Relaxed structures: VFe2Co

A uniaxial stress strained VFe2Co along [100]. Positive strain is tensile. The atoms and the rest of the lattice relaxed, so that the only stress is the imposed one.

VFe2Co (P4/mmm), -1.5% uniaxial strain along [100], spin-polarized, relaxed in PBEsol (doubtful):
{"group": "Pmmm", "cell": {"a": 2.821, "b": 2.883, "c": 5.46}, "sites": [["Co", "1f", 0.5, 0.5, 0], ["Fe", "2q", 0, 0, 0.2511], ["V", "1h", 0.5, 0.5, 0.5]]}

VFe2Co (P4/mmm), -0.75% uniaxial strain along [100], spin-polarized, relaxed in PBEsol (doubtful):
{"group": "Pmmm", "cell": {"a": 2.842, "b": 2.873, "c": 5.449}, "sites": [["Co", "1f", 0.5, 0.5, 0], ["Fe", "2q", 0, 0, 0.251], ["V", "1h", 0.5, 0.5, 0.5]]}

VFe2Co (P4/mmm), +0.75% uniaxial strain along [100], spin-polarized, relaxed in PBEsol (doubtful):
{"group": "Pmmm", "cell": {"a": 2.855, "b": 2.885, "c": 5.425}, "sites": [["Co", "1f", 0.5, 0.5, 0], ["Fe", "2q", 0, 0, 0.2507], ["V", "1h", 0.5, 0.5, 0.5]]}

VFe2Co (P4/mmm), +1.5% uniaxial strain along [100], spin-polarized, relaxed in PBEsol (doubtful):
{"group": "Pmmm", "cell": {"a": 2.846, "b": 2.906, "c": 5.413}, "sites": [["Co", "1f", 0.5, 0.5, 0], ["Fe", "2q", 0, 0, 0.2505], ["V", "1h", 0.5, 0.5, 0.5]]}

VFe2Co (P4/mmm), +1.5% uniaxial strain along [100], other dimensions held, spin-polarized, relaxed in PBEsol (doubtful):
{"group": "Pmmm", "cell": {"a": 2.863, "b": 2.906, "c": 5.437}, "sites": [["Co", "1f", 0.5, 0.5, 0], ["Fe", "2q", 0, 0, 0.2504], ["V", "1h", 0.5, 0.5, 0.5]]}
